Relaxed structures: CoF2

In strained CoF2, one Co atom in 8 was replaced by Al, Fe or Cu. All runs used one cell of 24 atoms, in which the atoms and the lattice normal to the strained plane relaxed.

CoF2 (P42/mnm), under -1.6% of biaxial strain in the (001) plane, spin-polarized, relaxed in PBEsol:
{"group": "P4_2/mnm", "cell": {"a": 4.542, "c": 3.237}, "sites": [["Co", "2a", 0, 0, 0], ["F", "4g", 0.1954, 0.1954, 0.5]]}

Al substituting for Co in CoF2 (P42/mnm), under -1.6% of biaxial strain in the (001) plane, 1 in 8, spin-polarized, relaxed in PBEsol:
{"group": "Fmmm", "cell": {"a": 6.396, "b": 12.846, "c": 12.846}, "sites": [["Al", "4a", 0, 0, 0], ["Co", "4b", 0, 0, 0.5], ["Co", "8c", 0, 0.25, 0.25], ["Co", "8d", 0.25, 0, 0.25], ["Co", "8e", 0.25, 0.25, 0], ["F", "8h", 0, 0.1407, 0], ["F", "8h", 0, 0.1511, 0.5], ["F", "16j", 0.25, 0.25, 0.1512], ["F", "16m", 0, 0.0972, 0.2583], ["F", "16n", 0.2157, 0, 0.0932]]}

Fe substituting for Co in CoF2 (P42/mnm), under -1.6% of biaxial strain in the (001) plane, 1 in 8, spin-polarized, relaxed in PBEsol:
{"group": "Fmmm", "cell": {"a": 6.501, "b": 12.846, "c": 12.846}, "sites": [["Co", "4b", 0, 0, 0.5], ["Co", "8c", 0, 0.25, 0.25], ["Co", "8d", 0.25, 0, 0.25], ["Co", "8e", 0.25, 0.25, 0], ["F", "8h", 0, 0.1517, 0], ["F", "8h", 0, 0.1523, 0.5], ["F", "16j", 0.25, 0.25, 0.1522], ["F", "16m", 0, 0.0975, 0.2497], ["F", "16n", 0.2493, 0, 0.0974], ["Fe", "4a", 0, 0, 0]]}

Cu substituting for Co in CoF2 (P42/mnm), under -1.6% of biaxial strain in the (001) plane, 1 in 8, spin-polarized, relaxed in PBEsol:
{"group": "Fmmm", "cell": {"a": 6.486, "b": 12.846, "c": 12.846}, "sites": [["Co", "4b", 0, 0, 0.5], ["Co", "8c", 0, 0.25, 0.25], ["Co", "8d", 0.25, 0, 0.25], ["Co", "8e", 0.25, 0.25, 0], ["Cu", "4a", 0, 0, 0], ["F", "8h", 0, 0.1522, 0], ["F", "8h", 0, 0.1529, 0.5], ["F", "16j", 0.25, 0.25, 0.1524], ["F", "16m", 0, 0.0979, 0.2464], ["F", "16n", 0.2369, 0, 0.3999]]}
